Relaxed structures: Mg3Y2Sc

In Mg3Y2Sc, every Sc atom was replaced by Mn, La, Lu or Hf. Each began in the structure of Mg3Y2Sc, and the atoms and the lattice relaxed within its symmetry.

Mg3Y2Sc (P4/mmm), relaxed in PBEsol (our DFT code):
{"group": "P4/mmm", "cell": {"a": 3.686, "c": 11.157}, "sites": [["Mg", "1d", 0.5, 0.5, 0.5], ["Mg", "2h", 0.5, 0.5, 0.1516], ["Sc", "1a", 0, 0, 0], ["Y", "2g", 0, 0, 0.3268]]}

Mg3Y2Sc (P4/mmm), relaxed in rMS-RPBEl (VASP):
{"group": "P4/mmm", "cell": {"a": 3.763, "c": 11.359}, "sites": [["Mg", "1d", 0.5, 0.5, 0.5], ["Mg", "2h", 0.5, 0.5, 0.1524], ["Sc", "1a", 0, 0, 0], ["Y", "2g", 0, 0, 0.3277]]}

Mg3Y2Sc (P4/mmm), relaxed in HSE06 (our DFT code):
{"group": "P4/mmm", "cell": {"a": 3.742, "c": 11.264}, "sites": [["Mg", "1d", 0.5, 0.5, 0.5], ["Mg", "2h", 0.5, 0.5, 0.1514], ["Sc", "1a", 0, 0, 0], ["Y", "2g", 0, 0, 0.3277]]}

Mg3Y2Mn (P4/mmm), spin-polarized, relaxed in r2SCAN (our DFT code) (doubtful: it relaxed to a cell whose proportions differ from the given one's by over 8%):
{"group": "P4/mmm", "cell": {"a": 3.64, "c": 11.185}, "sites": [["Mg", "1d", 0.5, 0.5, 0.5], ["Mg", "2h", 0.5, 0.5, 0.1361], ["Mn", "1a", 0, 0, 0], ["Y", "2g", 0, 0, 0.3228]]}

Mg3Y2Mn (P4/mmm), spin-polarized, relaxed in rMS-RPBEl (VASP) (doubtful):
{"group": "P4/mmm", "cell": {"a": 3.639, "c": 11.395}, "sites": [["Mg", "1d", 0.5, 0.5, 0.5], ["Mg", "2h", 0.5, 0.5, 0.1352], ["Mn", "1a", 0, 0, 0], ["Y", "2g", 0, 0, 0.3219]]}

Mg3Y2La (P4/mmm), relaxed in r2SCAN (our DFT code):
{"group": "P4/mmm", "cell": {"a": 3.838, "c": 11.795}, "sites": [["La", "1a", 0, 0, 0], ["Mg", "1d", 0.5, 0.5, 0.5], ["Mg", "2h", 0.5, 0.5, 0.1816], ["Y", "2g", 0, 0, 0.3396]]}

Mg3Y2La (P4/mmm), relaxed in rMS-RPBEl (VASP):
{"group": "P4/mmm", "cell": {"a": 3.859, "c": 11.806}, "sites": [["La", "1a", 0, 0, 0], ["Mg", "1d", 0.5, 0.5, 0.5], ["Mg", "2h", 0.5, 0.5, 0.1791], ["Y", "2g", 0, 0, 0.3384]]}

Mg3Y2La (P4/mmm), relaxed in HSE06 (our DFT code):
{"group": "P4/mmm", "cell": {"a": 3.861, "c": 11.698}, "sites": [["La", "1a", 0, 0, 0], ["Mg", "1d", 0.5, 0.5, 0.5], ["Mg", "2h", 0.5, 0.5, 0.18], ["Y", "2g", 0, 0, 0.3374]]}

Mg3Y2Lu (P4/mmm), relaxed in r2SCAN (our DFT code):
{"group": "P4/mmm", "cell": {"a": 3.783, "c": 11.348}, "sites": [["Lu", "1a", 0, 0, 0], ["Mg", "1d", 0.5, 0.5, 0.5], ["Mg", "2h", 0.5, 0.5, 0.1603], ["Y", "2g", 0, 0, 0.3308]]}

Mg3Y2Lu (P4/mmm), relaxed in rMS-RPBEl (VASP):
{"group": "P4/mmm", "cell": {"a": 3.81, "c": 11.373}, "sites": [["Lu", "1a", 0, 0, 0], ["Mg", "1d", 0.5, 0.5, 0.5], ["Mg", "2h", 0.5, 0.5, 0.1598], ["Y", "2g", 0, 0, 0.3305]]}

Mg3Y2Lu (P4/mmm), relaxed in HSE06 (our DFT code):
{"group": "P4/mmm", "cell": {"a": 3.795, "c": 11.369}, "sites": [["Lu", "1a", 0, 0, 0], ["Mg", "1d", 0.5, 0.5, 0.5], ["Mg", "2h", 0.5, 0.5, 0.163], ["Y", "2g", 0, 0, 0.3332]]}

Mg3Y2Hf (P4/mmm), relaxed in PBEsol (our DFT code):
{"group": "P4/mmm", "cell": {"a": 3.585, "c": 11.396}, "sites": [["Hf", "1a", 0, 0, 0], ["Mg", "1d", 0.5, 0.5, 0.5], ["Mg", "2h", 0.5, 0.5, 0.1462], ["Y", "2g", 0, 0, 0.318]]}

Mg3Y2Hf (P4/mmm), relaxed in rMS-RPBEl (VASP):
{"group": "P4/mmm", "cell": {"a": 3.656, "c": 11.552}, "sites": [["Hf", "1a", 0, 0, 0], ["Mg", "1d", 0.5, 0.5, 0.5], ["Mg", "2h", 0.5, 0.5, 0.1441], ["Y", "2g", 0, 0, 0.3164]]}

Mg3Y2Hf (P4/mmm), relaxed in HSE06 (our DFT code):
{"group": "P4/mmm", "cell": {"a": 3.645, "c": 11.451}, "sites": [["Hf", "1a", 0, 0, 0], ["Mg", "1d", 0.5, 0.5, 0.5], ["Mg", "2h", 0.5, 0.5, 0.1449], ["Y", "2g", 0, 0, 0.3181]]}

Mg3Y2La (P4/mmm), held on the lattice of Mg3Y2Sc, relaxed in PBEsol (our DFT code):
{"group": "P4/mmm", "cell": {"a": 3.686, "c": 11.157}, "sites": [["La", "1a", 0, 0, 0], ["Mg", "1d", 0.5, 0.5, 0.5], ["Mg", "2h", 0.5, 0.5, 0.1783], ["Y", "2g", 0, 0, 0.3388]]}

Mg3Y2La (P4/mmm), held on the lattice of Mg3Y2Sc, relaxed in r2SCAN (our DFT code):
{"group": "P4/mmm", "cell": {"a": 3.737, "c": 11.287}, "sites": [["La", "1a", 0, 0, 0], ["Mg", "1d", 0.5, 0.5, 0.5], ["Mg", "2h", 0.5, 0.5, 0.1798], ["Y", "2g", 0, 0, 0.3386]]}

Mg3Y2La (P4/mmm), held on the lattice of Mg3Y2Sc, relaxed in rMS-RPBEl (VASP):
{"group": "P4/mmm", "cell": {"a": 3.763, "c": 11.357}, "sites": [["La", "1a", 0, 0, 0], ["Mg", "1d", 0.5, 0.5, 0.5], ["Mg", "2h", 0.5, 0.5, 0.1778], ["Y", "2g", 0, 0, 0.338]]}

Mg3Y2La (P4/mmm), held on the lattice of Mg3Y2Sc, relaxed in HSE06 (our DFT code):
{"group": "P4/mmm", "cell": {"a": 3.742, "c": 11.256}, "sites": [["La", "1a", 0, 0, 0], ["Mg", "1d", 0.5, 0.5, 0.5], ["Mg", "2h", 0.5, 0.5, 0.1792], ["Y", "2g", 0, 0, 0.3381]]}
